Relaxed structures: CsAu2P

In CsAu2P, every Au atom was replaced by Cu, Ag, In or Hg. Each began in the structure of CsAu2P, and the atoms and the lattice relaxed within its symmetry.

CsAu2P (I41/amd), unstable to distortion according to a learned potential, relaxed in PBEsol (VASP):
{"group": "I4_1/amd", "origin": 2, "cell": {"a": 8.269, "c": 8.25}, "sites": [["Au", "8d", 0, 0, 0.5], ["Cs", "4a", 0, 0.25, 0.875], ["P", "4b", 0, 0.25, 0.375]]}

CsCu2P (I41/amd), unstable to distortion according to a learned potential, relaxed in PBEsol (VASP):
{"group": "I4_1/amd", "origin": 2, "cell": {"a": 7.558, "c": 8.237}, "sites": [["Cs", "4a", 0, 0.25, 0.875], ["Cu", "8d", 0, 0, 0.5], ["P", "4b", 0, 0.25, 0.375]]}

CsAg2P (I41/amd), unstable to distortion according to a learned potential, relaxed in PBEsol (VASP):
{"group": "I4_1/amd", "origin": 2, "cell": {"a": 8.451, "c": 7.982}, "sites": [["Ag", "8d", 0, 0, 0.5], ["Cs", "4a", 0, 0.25, 0.875], ["P", "4b", 0, 0.25, 0.375]]}

CsIn2P (I41/amd), unstable to distortion according to a learned potential, relaxed in PBEsol (VASP):
{"group": "I4_1/amd", "origin": 2, "cell": {"a": 9.761, "c": 7.585}, "sites": [["Cs", "4b", 0, 0.25, 0.375], ["In", "8c", 0, 0, 0], ["P", "4a", 0, 0.25, 0.875]]}

CsHg2P (I41/amd), unstable to distortion according to a learned potential, relaxed in PBEsol (VASP):
{"group": "I4_1/amd", "origin": 2, "cell": {"a": 9.731, "c": 7.315}, "sites": [["Cs", "4b", 0, 0.25, 0.375], ["Hg", "8c", 0, 0, 0], ["P", "4a", 0, 0.25, 0.875]]}

CsAg2P (I41/amd), held on the lattice of CsAu2P, relaxed in r2SCAN (VASP):
{"group": "I4_1/amd", "origin": 2, "cell": {"a": 8.23, "c": 8.551}, "sites": [["Ag", "8d", 0, 0, 0.5], ["Cs", "4a", 0, 0.25, 0.875], ["P", "4b", 0, 0.25, 0.375]]}

CsAg2P (I41/amd), held on the lattice of CsAu2P, relaxed in PBEsol (VASP):
{"group": "I4_1/amd", "origin": 2, "cell": {"a": 8.269, "c": 8.25}, "sites": [["Ag", "8d", 0, 0, 0.5], ["Cs", "4a", 0, 0.25, 0.875], ["P", "4b", 0, 0.25, 0.375]]}
